Relaxed structures: Ba3Ag2

In Ba3Ag2, one Ba atom in 18 (14-fold site) was replaced by Ca, Cs or La. All runs used one cell of 30 atoms, in which the atoms and the lattice relaxed.

Ca substituting for Ba (14-fold site) in Ba3Ag2 (R-3), 1 in 18, relaxed in r2SCAN:
{"group": "R-3", "cell": {"a": 10.548, "c": 38.465}, "sites": [["Ag", "18f", 0.0271, 0.4298, 0.2195], ["Ag", "18f", 0.0367, 0.4415, 0.7183], ["Ba", "3b", 0, 0, 0.5], ["Ba", "6c", 0, 0, 0.1023], ["Ba", "6c", 0, 0, 0.3962], ["Ba", "18f", 0.0244, 0.759, 0.2036], ["Ba", "18f", 0.0325, 0.7612, 0.7023], ["Ca", "3a", 0, 0, 0]]}

Ca substituting for Ba (14-fold site) in Ba3Ag2 (R-3), 1 in 18, relaxed in PBEsol:
{"group": "R-3", "cell": {"a": 10.255, "c": 37.616}, "sites": [["Ag", "18f", 0.0265, 0.5994, 0.2192], ["Ag", "18f", 0.036, 0.5971, 0.718], ["Ba", "3b", 0, 0, 0.5], ["Ba", "6c", 0, 0, 0.1025], ["Ba", "6c", 0, 0, 0.3964], ["Ba", "18f", 0.0206, 0.2629, 0.2035], ["Ba", "18f", 0.0272, 0.2669, 0.7023], ["Ca", "3a", 0, 0, 0]]}

Ca substituting for Ba (14-fold site) in Ba3Ag2 (R-3), 1 in 18, relaxed in HSE06:
{"group": "R-3", "cell": {"a": 10.698, "c": 39.013}, "sites": [["Ag", "18f", 0.0283, 0.5973, 0.2195], ["Ag", "18f", 0.037, 0.5954, 0.7184], ["Ba", "3b", 0, 0, 0.5], ["Ba", "6c", 0, 0, 0.1022], ["Ba", "6c", 0, 0, 0.396], ["Ba", "18f", 0.0251, 0.2657, 0.2034], ["Ba", "18f", 0.033, 0.2718, 0.7021], ["Ca", "3a", 0, 0, 0]]}

Cs substituting for Ba (14-fold site) in Ba3Ag2 (R-3), 1 in 18, relaxed in r2SCAN:
{"group": "R-3", "cell": {"a": 10.514, "c": 39.044}, "sites": [["Ag", "18f", 0.0135, 0.4116, 0.7209], ["Ag", "18f", 0.0258, 0.4317, 0.2196], ["Ba", "3b", 0, 0, 0.5], ["Ba", "6c", 0, 0, 0.1013], ["Ba", "6c", 0, 0, 0.3979], ["Ba", "18f", 0.0151, 0.7553, 0.7034], ["Ba", "18f", 0.0211, 0.7606, 0.2022], ["Cs", "3a", 0, 0, 0]]}

Cs substituting for Ba (14-fold site) in Ba3Ag2 (R-3), 1 in 18, relaxed in PBEsol:
{"group": "R-3", "cell": {"a": 10.257, "c": 38.032}, "sites": [["Ag", "18f", 0.0143, 0.6035, 0.7205], ["Ag", "18f", 0.0256, 0.5963, 0.2193], ["Ba", "3b", 0, 0, 0.5], ["Ba", "6c", 0, 0, 0.1014], ["Ba", "6c", 0, 0, 0.3976], ["Ba", "18f", 0.0145, 0.2599, 0.7032], ["Ba", "18f", 0.0192, 0.2592, 0.2022], ["Cs", "3a", 0, 0, 0]]}

Cs substituting for Ba (14-fold site) in Ba3Ag2 (R-3), 1 in 18, relaxed in HSE06:
{"group": "R-3", "cell": {"a": 10.7, "c": 39.517}, "sites": [["Ag", "18f", 0.0148, 0.4129, 0.7209], ["Ag", "18f", 0.0278, 0.4342, 0.2198], ["Ba", "3b", 0, 0, 0.5], ["Ba", "6c", 0, 0, 0.1024], ["Ba", "6c", 0, 0, 0.3971], ["Ba", "18f", 0.017, 0.7568, 0.7034], ["Ba", "18f", 0.0242, 0.7618, 0.2022], ["Cs", "3a", 0, 0, 0]]}

La substituting for Ba (14-fold site) in Ba3Ag2 (R-3), 1 in 18, relaxed in r2SCAN:
{"group": "R-3", "cell": {"a": 10.557, "c": 38.365}, "sites": [["Ag", "18f", 0.0281, 0.5978, 0.2192], ["Ag", "18f", 0.0412, 0.5941, 0.7176], ["Ba", "3b", 0, 0, 0.5], ["Ba", "6c", 0, 0, 0.1032], ["Ba", "6c", 0, 0, 0.396], ["Ba", "18f", 0.0236, 0.2655, 0.204], ["Ba", "18f", 0.0325, 0.2696, 0.7026], ["La", "3a", 0, 0, 0]]}

La substituting for Ba (14-fold site) in Ba3Ag2 (R-3), 1 in 18, relaxed in PBEsol:
{"group": "R-3", "cell": {"a": 10.263, "c": 37.544}, "sites": [["Ag", "18f", 0.0274, 0.6003, 0.219], ["Ag", "18f", 0.0399, 0.5959, 0.7175], ["Ba", "3b", 0, 0, 0.5], ["Ba", "6c", 0, 0, 0.1032], ["Ba", "6c", 0, 0, 0.3964], ["Ba", "18f", 0.0198, 0.263, 0.2038], ["Ba", "18f", 0.0279, 0.266, 0.7025], ["La", "3a", 0, 0, 0]]}

La substituting for Ba (14-fold site) in Ba3Ag2 (R-3), 1 in 18, relaxed in HSE06:
{"group": "R-3", "cell": {"a": 10.72, "c": 38.888}, "sites": [["Ag", "18f", 0.0295, 0.4316, 0.2193], ["Ag", "18f", 0.0432, 0.4494, 0.7177], ["Ba", "3b", 0, 0, 0.5], ["Ba", "6c", 0, 0, 0.1033], ["Ba", "6c", 0, 0, 0.3958], ["Ba", "18f", 0.0249, 0.7586, 0.2038], ["Ba", "18f", 0.0347, 0.7633, 0.7023], ["La", "3a", 0, 0, 0]]}
